Crystal record: LuCu3P2 (P-3m1)

This crystal was modelled from YCu3P2 (P-3m1) by replacing Y by Lu.

r2SCAN: meta-GGA DFT (our DFT code), gave the structure
HSE06: hybrid DFT (our DFT code), relaxed for itself
PBEsol: plane-wave DFT (our DFT code), relaxed for itself
PET-OMat-S: machine-learned potential, relaxed for itself

Computing times, on virtual CPUs of a shared AMD EPYC server
Method | k-points | One run
r2SCAN (our DFT code) | 10×10×5 | 32 s on 1 CPU
r2SCAN (VASP) | 10×10×5 | not given
PBEsol (our DFT code) | 10×10×5 | 20 s on 1 CPU
r2SCAN-L (VASP) | 10×10×5 | not given
r2SCAN+rVV10+SOC (our DFT code) | 10×10×5 | 63 s on 1 CPU
HSE06 (our DFT code) | 8×8×4 | 31 s on 4 CPUs
PET-OMat-S | n/a | under 1 s on 1 CPU
One run is the wall time to compute the 6-atom cell from scratch, at fixed geometry with those k-points, plus any analysis of its bands, orbitals and charges, which differs between methods.

A machine-learned potential finds that this structure, once disturbed, distorts and gains at least 47 meV per atom. The formation energy's elemental references include orthorhombic P. HSE06 tends to make a metal's bands too wide and its moments too large, so a GGA is often nearer to measurement. The density of states is a broadened average over interpolated bands, and can be 20% or more from the value at the Fermi level itself.

Property | r2SCAN | HSE06 | PBEsol | PET-OMat-S
Formation energy (eV/atom) | −0.603 | −0.645 | −0.574 | −0.524
Volume per atom (Å³) | 14.43 | 14.76 | 14.02 | 14.60
Bulk modulus (GPa) | 124 | 115 | 131 | n/a
Density of states at E_F (states/eV per atom) | 0.06 | 0.03 | 0.09 | n/a
Shear modulus (GPa) | 32 | 40 | 31 | n/a
Debye temperature from elasticity (K) | 271 | 304 | 267 | n/a
Highest phonon at Γ (cm⁻¹) | n/a | 295 | 318 | 293

It has no band gap in r2SCAN, and the states at the Fermi level are mainly P p and Cu d. It has none in HSE06 either.

At 0 K, PBEsol finds no imaginary vibration at the zone centre, though PET-OMat-S finds it unstable against strain.

The crystal is trigonal (P-3m1). Its primitive cell in fractional coordinates:
a, b, c = 3.922, 3.922, 6.501 Å; α, β, γ = 90°, 90°, 120°
P 0.3333 0.6667 0.7485
P 0.6667 0.3333 0.2515
Cu 0 0 0.5
Cu 0.3333 0.6667 0.332
Cu 0.6667 0.3333 0.668
Lu 0 0 0